Relaxed structures: WSe2

In WSe2, a fraction x of the Se atoms was replaced by S. Every composition used one cell of 12 atoms with 8 of these sites, and the atoms and the lattice relaxed.

WSe2 (P63/mmc), relaxed in r2SCAN+D3(BJ) (VASP):
{"group": "P6_3/mmc", "cell": {"a": 3.299, "c": 13.073}, "sites": [["Se", "4f", "1/3", "2/3", 0.6226], ["W", "2c", "1/3", "2/3", 0.25]]}

W4Se7S (Cm), relaxed in r2SCAN+D3(BJ) (VASP):
{"group": "Cm", "cell": {"a": 26.632, "b": 3.283, "c": 5.684, "beta": 102.31}, "sites": [["S", "2a", 0.3153, 0, 0.9824], ["Se", "2a", 0.0612, 0.5, 0.8945], ["Se", "2a", 0.0613, 0, 0.3945], ["Se", "2a", 0.1897, 0, 0.5233], ["Se", "2a", 0.1898, 0.5, 0.0224], ["Se", "2a", 0.3092, 0.5, 0.4759], ["Se", "2a", 0.4372, 0.5, 0.6035], ["Se", "2a", 0.4386, 0, 0.1058], ["W", "2a", 0.1254, 0, 0.7922], ["W", "2a", 0.1255, 0.5, 0.2918], ["W", "2a", 0.3734, 0, 0.7104], ["W", "2a", 0.3734, 0.5, 0.2034]]}

W4Se7S (Cm), relaxed in rev-vdW-DF2 (VASP):
{"group": "Cm", "cell": {"a": 26.669, "b": 3.285, "c": 5.688, "beta": 102.3}, "sites": [["S", "2a", 0.1852, 0.5, 0.0182], ["Se", "2a", 0.0607, 0.5, 0.8935], ["Se", "2a", 0.0621, 0, 0.3959], ["Se", "2a", 0.1915, 0, 0.5249], ["Se", "2a", 0.3095, 0, 0.9769], ["Se", "2a", 0.3096, 0.5, 0.4759], ["Se", "2a", 0.4395, 0.5, 0.6062], ["Se", "2a", 0.4396, 0, 0.1062], ["W", "2a", 0.1266, 0.5, 0.2897], ["W", "2a", 0.1266, 0, 0.7966], ["W", "2a", 0.3745, 0, 0.7082], ["W", "2a", 0.3746, 0.5, 0.2077]]}

WSeS (C2/m), relaxed in r2SCAN+D3(BJ) (VASP):
{"group": "C2/m", "cell": {"a": 26.186, "b": 3.233, "c": 5.588, "beta": 101.19}, "sites": [["S", "4i", 0.0657, 0, 0.7382], ["S", "4i", 0.1838, 0.5, 0.3461], ["Se", "4i", 0.0579, 0.5, 0.2324], ["Se", "4i", 0.1913, 0, 0.8526], ["W", "4i", 0.1246, 0, 0.4585], ["W", "4i", 0.1247, 0.5, 0.9593]]}

WSeS (C2/m), relaxed in rev-vdW-DF2 (VASP):
{"group": "C2/m", "cell": {"a": 26.212, "b": 3.236, "c": 5.59, "beta": 101.11}, "sites": [["S", "4i", 0.0651, 0, 0.7378], ["S", "4i", 0.1843, 0.5, 0.3462], ["Se", "4i", 0.0571, 0.5, 0.232], ["Se", "4i", 0.1919, 0, 0.8527], ["W", "4i", 0.1246, 0, 0.4583], ["W", "4i", 0.1246, 0.5, 0.9592]]}

W4SeS7 (Cm), relaxed in r2SCAN+D3(BJ) (VASP):
{"group": "Cm", "cell": {"a": 25.605, "b": 3.185, "c": 5.513, "beta": 102.42}, "sites": [["S", "2a", 0.0618, 0.5, 0.8951], ["S", "2a", 0.0619, 0, 0.395], ["S", "2a", 0.1863, 0, 0.5198], ["S", "2a", 0.1864, 0.5, 0.0189], ["S", "2a", 0.3149, 0, 0.9818], ["S", "2a", 0.4385, 0.5, 0.6049], ["S", "2a", 0.4396, 0, 0.1068], ["Se", "2a", 0.3083, 0.5, 0.4752], ["W", "2a", 0.1241, 0, 0.7907], ["W", "2a", 0.1241, 0.5, 0.2905], ["W", "2a", 0.377, 0.5, 0.208], ["W", "2a", 0.3771, 0, 0.7131]]}

W4SeS7 (Cm), relaxed in rev-vdW-DF2 (VASP):
{"group": "Cm", "cell": {"a": 25.616, "b": 3.186, "c": 5.516, "beta": 102.41}, "sites": [["S", "2a", 0.0612, 0.5, 0.8946], ["S", "2a", 0.0613, 0, 0.3945], ["S", "2a", 0.1869, 0, 0.5204], ["S", "2a", 0.187, 0.5, 0.0195], ["S", "2a", 0.3143, 0, 0.9812], ["S", "2a", 0.4392, 0.5, 0.6055], ["S", "2a", 0.4403, 0, 0.1075], ["Se", "2a", 0.3075, 0.5, 0.4744], ["W", "2a", 0.1241, 0, 0.7907], ["W", "2a", 0.1241, 0.5, 0.2905], ["W", "2a", 0.3771, 0.5, 0.2081], ["W", "2a", 0.3771, 0, 0.7131]]}

WS2 (P63/mmc), relaxed in r2SCAN+D3(BJ) (VASP):
{"group": "P6_3/mmc", "cell": {"a": 3.169, "c": 12.394}, "sites": [["S", "4f", "1/3", "2/3", 0.624], ["W", "2c", "1/3", "2/3", 0.25]]}
